Relaxed structures: Fe5Co5PtNi

One point defect at a time was put into Fe5Co5PtNi: Fe vacancy (site 4 of 5); Co vacancy (site 2 of 5); Ni-on-Co antisite (site 3 of 5). The perfect cell has 24 atoms. Its lattice was held, and the atoms relaxed.

Fe5Co5PtNi (Imm2), spin-polarized, relaxed in r2SCAN:
{"group": "Imm2", "cell": {"a": 3.996, "b": 4.001, "c": 17.652}, "sites": [["Co", "2a", 0, 0, 0.0916], ["Co", "2a", 0, 0, 0.2506], ["Co", "2a", 0, 0, 0.5909], ["Co", "2a", 0, 0, 0.7504], ["Co", "2a", 0, 0, 0.9097], ["Fe", "2b", 0, 0.5, 0.0022], ["Fe", "2b", 0, 0.5, 0.1696], ["Fe", "2b", 0, 0.5, 0.3318], ["Fe", "2b", 0, 0.5, 0.668], ["Fe", "2b", 0, 0.5, 0.8297], ["Ni", "2a", 0, 0, 0.406], ["Pt", "2b", 0, 0.5, 0.4997]]}

A neutral Fe vacancy (site 4 of 5) in Fe5Co5PtNi (Imm2), 24-atom cell, spin-polarized, relaxed in r2SCAN:
23
Lattice="-4.0006 3.9957 0 -4.0006 -3.9957 0 2.0003 1.9978 8.8259" pbc="T T T"
Pt -2 -1.998 0.02
Fe 0 0 0.04
Pt -2 1.998 0.031
Fe -4.001 0 0.123
Co -3.997 -2.012 1.605
Co -6.016 0.002 1.614
Co -1.986 -0.002 1.614
Co -4.004 2.012 1.605
Fe -2 -1.998 2.982
Fe -4.001 0 2.981
Fe -2 1.998 2.978
Co -1.991 -0.001 4.406
Co -4.001 2.009 4.409
Co 0 1.987 4.409
Co -2.009 3.996 4.406
Fe -2 -1.998 5.799
Fe -4.001 0 5.78
Fe 0 0 5.824
Fe -2 1.998 5.792
Ni -2.01 0.008 7.17
Co -3.993 1.991 7.249
Co -0.008 2.004 7.249
Ni -1.991 3.988 7.17

A neutral Fe vacancy (site 4 of 5) in Fe5Co5PtNi (Imm2), 24-atom cell, spin-polarized, relaxed in PBEsol:
23
Lattice="-3.9162 3.9136 0 -3.9162 -3.9136 0 1.9581 1.9568 8.8829" pbc="T T T"
Fe 0 0 0.041
Fe -3.916 0 0.141
Pt -1.958 1.957 0.1
Co -3.872 -1.999 1.665
Co -5.92 0.041 1.679
Co -1.912 -0.041 1.679
Co -3.96 1.999 1.665
Fe -1.958 -1.957 3.044
Fe -3.916 0 3
Fe -1.958 1.957 2.967
Co -1.906 0.006 4.412
Co -0.007 1.906 4.406
Co -3.909 2.007 4.406
Co -2.01 3.907 4.412
Fe -3.916 0 5.709
Fe -1.958 -1.957 5.831
Fe -1.958 1.957 5.816
Fe 0 0 5.945
Ni -2.045 0.014 7.233
Co -3.911 1.883 7.242
Co -0.005 2.03 7.242
Ni -1.872 3.9 7.233
Pt 0 0 8.823

A neutral Co vacancy (site 2 of 5) in Fe5Co5PtNi (Imm2), 24-atom cell, spin-polarized, relaxed in r2SCAN (doubtful: the result may have an error that comes from the set-up or the analysis):
23
Lattice="-4.0006 3.9957 0 -4.0006 -3.9957 0 2.0003 1.9978 8.8259" pbc="T T T"
Pt -6 -1.901 0.058
Fe -7.923 0 0.07
Fe -4.079 0 0.07
Pt -6.001 1.901 0.058
Co -4.001 -1.998 1.593
Co -2 0 1.58
Co -4.001 1.998 1.591
Fe -6 1.935 2.911
Fe -2.001 2.06 2.911
Fe -4.032 0.001 2.955
Fe -3.969 3.994 2.955
Co -4.001 -1.998 4.405
Co -2 0 4.385
Co -4.001 1.998 4.404
Co -2 3.996 4.43
Fe -2.004 -1.99 5.817
Fe -1.997 1.99 5.817
Fe -3.995 -0.019 5.852
Fe -0.005 0.019 5.852
Ni -2 0 7.192
Co -4.001 1.998 7.202
Ni -2 3.996 7.192
Co 0 1.998 7.321

A neutral Co vacancy (site 2 of 5) in Fe5Co5PtNi (Imm2), 24-atom cell, spin-polarized, relaxed in PBEsol (doubtful: the result may have an error that comes from the set-up or the analysis):
23
Lattice="-3.9162 3.9136 0 -3.9162 -3.9136 0 1.9581 1.9568 8.8829" pbc="T T T"
Pt -5.886 -1.832 0.081
Fe -7.773 -0.007 0.064
Fe -3.976 0.007 0.064
Pt -5.863 1.832 0.081
Co -3.916 -1.957 1.632
Co -1.958 0 1.595
Co -3.916 1.957 1.652
Fe -5.876 1.886 2.931
Fe -1.957 2.028 2.931
Fe -3.964 0.001 2.973
Fe -3.868 3.913 2.973
Co -3.916 -1.957 4.409
Co -1.958 0 4.362
Co -3.916 1.957 4.421
Co -1.958 3.914 4.462
Fe -1.967 -1.939 5.838
Fe -1.949 1.939 5.838
Fe -3.899 -0.023 5.867
Fe -0.017 0.023 5.867
Co -3.916 1.957 7.2
Ni -1.958 0 7.307
Ni -1.958 3.914 7.257
Co 0 1.957 7.375

A neutral Ni-on-Co antisite (site 3 of 5) in Fe5Co5PtNi (Imm2), 24-atom cell, spin-polarized, relaxed in r2SCAN:
24
Lattice="-4.0006 3.9957 0 -4.0006 -3.9957 0 2.0003 1.9978 8.8259" pbc="T T T"
Fe -4.009 0.008 0.035
Fe -3.992 3.987 0.035
Co -4.001 -1.998 1.6
Co -6.001 0 1.637
Co -2 0 1.608
Co -4.001 1.998 1.615
Fe -2.001 -1.985 2.953
Fe -3.986 -0.001 2.983
Fe -0.015 0.001 2.983
Fe -1.999 1.985 2.953
Co -2 0 4.427
Co -4.001 1.998 4.42
Co 0 1.998 4.42
Ni -2 3.996 4.416
Fe -2.001 -1.987 5.832
Fe -1.999 1.987 5.832
Fe -3.992 -0.001 5.867
Fe -0.008 0.001 5.867
Ni -2 0 7.18
Co -4.001 1.998 7.223
Co 0 1.998 7.237
Ni -2 3.996 7.151
Pt -4.008 0.008 8.819
Pt -3.993 3.987 8.819

A neutral Ni-on-Co antisite (site 3 of 5) in Fe5Co5PtNi (Imm2), 24-atom cell, spin-polarized, relaxed in PBEsol:
24
Lattice="-3.9162 3.9136 0 -3.9162 -3.9136 0 1.9581 1.9568 8.8829" pbc="T T T"
Fe -3.905 -3.902 0.038
Pt -1.978 -1.969 0.003
Pt -5.855 -1.945 0.003
Fe -3.928 -0.012 0.038
Co -1.958 0 1.632
Co -3.916 1.957 1.632
Co -3.916 -1.957 1.662
Co -5.874 0 1.665
Fe -1.955 -1.938 2.987
Fe -3.895 0.003 3.015
Fe -0.022 -0.003 3.015
Fe -1.961 1.938 2.987
Co -3.916 -1.957 4.435
Ni -5.874 0 4.356
Co -3.916 1.957 4.438
Co -1.958 0 4.461
Fe -3.936 -0.002 5.881
Fe -5.877 1.938 5.851
Fe -1.955 1.976 5.851
Fe -3.896 3.916 5.881
Ni -1.958 0 7.223
Co -3.916 1.957 7.232
Co 0 1.957 7.253
Ni -1.958 3.914 7.292
